Computed properties of Al3In2P3Sb2 (Imm2)

This crystal was built from In5P3Sb2 (Imm2; itself made from InP by substitution) by replacing 60% of the In by Al in an ordered pattern.

The geometry is from r2SCAN (VASP, 450 eV cutoff) under symmetry constraints. Single-point runs followed with G0W0@r2SCAN (VASP). Values from PBEsol (VASP) follow a separate relaxation.

Computing times, on virtual CPUs of a shared Intel Xeon server
Method | k-points | One run
r2SCAN (VASP) | 8×8×8 | not given
r2SCAN (GPAW) | 8×8×8 | 22 min on 8 CPUs
PBEsol (VASP) | 8×8×8 | not given
r2SCAN+rVV10 (VASP) | 8×8×8 | not given
HSE06 (VASP) | 4×4×4 | not given
G0W0@r2SCAN (VASP) | 3×3×3 | not given
evGW0@r2SCAN (VASP) | 3×3×3 | not given
One run is the wall time to compute the 10-atom cell from scratch, at fixed geometry with those k-points, plus any analysis of its bands, orbitals and charges, which differs between methods.

The G0W0@r2SCAN gap is rough, as its basis and k-mesh aren't fully converged. Spin-orbit coupling is left out of the properties listed below, though the crystal holds Sb. The formation energy's elemental references include orthorhombic P.

Method | Band gap (eV) | Formation energy (eV/atom) | Volume per atom (Å³) | Harmonic-mean electron mass (m_e)
r2SCAN | 1.17 | −0.405 | 25.79 | 0.153
G0W0@r2SCAN | 1.65 | n/a | n/a | n/a
PBEsol | 0.70 | −0.248 | 25.56 | 0.110

In r2SCAN the gap is nearly direct; the valence edge is mainly Sb p; the conduction edge is mainly P s and In s. The self-consistent evGW0@r2SCAN in the program VASP gives a band gap of 1.71 eV. The hybrid ωB97X in the program VASP has no result, as it failed a test of convergence.

At 0 K, the machine-learned potential PET-OMat-S finds no imaginary vibration in a supercell of 80 atoms. Its r2SCAN energy of mixing from In5P3Sb2 and Al5P3Sb2 in the Imm2 structure is +7 meV/atom.

Orthorhombic, Imm2 (No. 44), with a = 4.187 Å, b = 20.882 Å, c = 5.900 Å
P 4d (0, 0.0908, 0.773), 2b (1/2, 0, 0.234)
Al 2a (0, 0, 0.019), 4d (0, 0.1888, 0.972)
In 4d (0, 0.4063, 0.018)
Sb 4d (0, 0.2979, 0.737)